Relaxed structures: BaCd2CTe

In BaCd2CTe, every Cd atom was replaced by Zn or Hg. Each began in the structure of BaCd2CTe, and the atoms and the lattice relaxed within its symmetry.

BaCd2CTe (P3m1), relaxed in LDA (GPAW):
{"group": "P3m1", "cell": {"a": 4.222, "c": 7.812}, "sites": [["Ba", "1c", "2/3", "1/3", 0.0699], ["C", "1a", 0, 0, 0.2739], ["Cd", "1a", 0, 0, 0.5613], ["Cd", "1b", "1/3", "2/3", 0.3435], ["Te", "1b", "1/3", "2/3", 0.7513]]}

BaCd2CTe (P3m1), relaxed in vdW-DF-C09 (SIESTA):
{"group": "P3m1", "cell": {"a": 4.295, "c": 7.888}, "sites": [["Ba", "1c", "2/3", "1/3", 0.0699], ["C", "1a", 0, 0, 0.2696], ["Cd", "1a", 0, 0, 0.5599], ["Cd", "1b", "1/3", "2/3", 0.3432], ["Te", "1b", "1/3", "2/3", 0.7574]]}

BaHg2CTe (P3m1), unstable to distortion according to a learned potential, relaxed in LDA (GPAW):
{"group": "P3m1", "cell": {"a": 4.295, "c": 7.816}, "sites": [["Ba", "1c", "2/3", "1/3", 0.0642], ["C", "1a", 0, 0, 0.2801], ["Hg", "1a", 0, 0, 0.5648], ["Hg", "1b", "1/3", "2/3", 0.3289], ["Te", "1b", "1/3", "2/3", 0.762]]}

BaHg2CTe (P3m1), unstable to distortion according to a learned potential, relaxed in vdW-DF-C09 (SIESTA):
{"group": "P3m1", "cell": {"a": 4.329, "c": 7.874}, "sites": [["Ba", "1c", "2/3", "1/3", 0.0648], ["C", "1a", 0, 0, 0.2773], ["Hg", "1a", 0, 0, 0.5611], ["Hg", "1b", "1/3", "2/3", 0.3316], ["Te", "1b", "1/3", "2/3", 0.7651]]}

BaZn2CTe (P3m1), held on the lattice of BaCd2CTe, relaxed in PBE (VASP):
{"group": "P3m1", "cell": {"a": 4.381, "c": 7.985}, "sites": [["Ba", "1c", "2/3", "1/3", 0.0863], ["C", "1a", 0, 0, 0.2885], ["Te", "1b", "1/3", "2/3", 0.7227], ["Zn", "1a", 0, 0, 0.5455], ["Zn", "1b", "1/3", "2/3", 0.357]]}
